Relaxed structures: Ag

Hydrostatic pressure was applied to Ag. The atoms and the lattice relaxed at each pressure.

Ag (Fm-3m), at 1.5 GPa, relaxed in AM05 (VASP):
{"group": "Fm-3m", "cell": {"a": 4.036}, "sites": [["Ag", "4a", 0, 0, 0]]}

Ag (Fm-3m), at 1.5 GPa, relaxed in r2SCAN (our DFT code):
{"group": "Fm-3m", "cell": {"a": 4.084}, "sites": [["Ag", "4a", 0, 0, 0]]}

Ag (Fm-3m), at 1.5 GPa, relaxed in PBE (SIESTA):
{"group": "Fm-3m", "cell": {"a": 4.131}, "sites": [["Ag", "4a", 0, 0, 0]]}

Ag (Fm-3m), at 3 GPa, relaxed in AM05 (VASP):
{"group": "Fm-3m", "cell": {"a": 4.02}, "sites": [["Ag", "4a", 0, 0, 0]]}

Ag (Fm-3m), at 4.5 GPa, relaxed in AM05 (VASP):
{"group": "Fm-3m", "cell": {"a": 4.005}, "sites": [["Ag", "4a", 0, 0, 0]]}

Ag (Fm-3m), at 4.5 GPa, relaxed in r2SCAN (our DFT code):
{"group": "Fm-3m", "cell": {"a": 4.05}, "sites": [["Ag", "4a", 0, 0, 0]]}

Ag (Fm-3m), at 4.5 GPa, relaxed in PBE (SIESTA):
{"group": "Fm-3m", "cell": {"a": 4.091}, "sites": [["Ag", "4a", 0, 0, 0]]}
